Cubic Ca4SO3 from first principles

Ca4SO3 was modelled from CaS (Fm-3m) by replacing 75% of the S by O in an ordered pattern.

PBEsol: plane-wave DFT (Quantum ESPRESSO), gave the structure
HSE06+D3(BJ): hybrid DFT (VASP), at the PBEsol geometry
PET-OMAD-S: machine-learned potential, relaxed for itself

Computing times, on virtual CPUs of a shared server
Method | k-points | One run
PBEsol (Quantum ESPRESSO) | 5×5×5 | 1.7 min on 1 CPU
r2SCAN+D3(BJ) (GPAW) | 5×5×5 | not given
HSE06+D3(BJ) (VASP) | 3×3×3 | not given
PET-OMAD-S | n/a | under 1 s on 1 CPU
One run is the wall time to compute the 8-atom cell from scratch, at fixed geometry with those k-points, plus any analysis of its bands, orbitals and charges, which differs between methods.

A machine-learned potential finds that this structure, once disturbed, distorts and gains at least 44 meV per atom. The formation energy's elemental references include the S8 molecule.

Property | Method and value
Band gap (eV) | PBEsol gives 2.76, HSE06+D3(BJ) gives 4.28
Formation energy (eV/atom) | PBEsol gives −2.608
Volume per atom (Å³) | PBEsol gives 16.12, PET-OMAD-S gives 16.13
Bulk modulus (GPa) | PBEsol gives 90, PET-OMAD-S gives 86
Harmonic-mean electron mass (m_e) | PBEsol gives 0.490
Harmonic-mean hole mass (m_e) | PBEsol gives 0.68

In PBEsol the gap is direct in this ordered cell; the valence edge is mainly O p; the conduction edge is mainly Ca d.

At 0 K, PBEsol finds no imaginary vibration at the zone centre, though PET-OMAD-S finds it unstable, with imaginary vibration in a supercell of 64 atoms (down to 57i cm⁻¹).

data_Ca4SO3
_symmetry_space_group_name_H-M 'Pm-3m'
_symmetry_Int_Tables_number 221
_cell_length_a 5.052
_cell_length_b 5.052
_cell_length_c 5.052
_cell_angle_alpha 90
_cell_angle_beta 90
_cell_angle_gamma 90
loop_
_atom_site_label
_atom_site_fract_x
_atom_site_fract_y
_atom_site_fract_z
O1 0 0.5 0.5
S1 0 0 0
Ca1 0 0 0.5
Ca2 0.5 0.5 0.5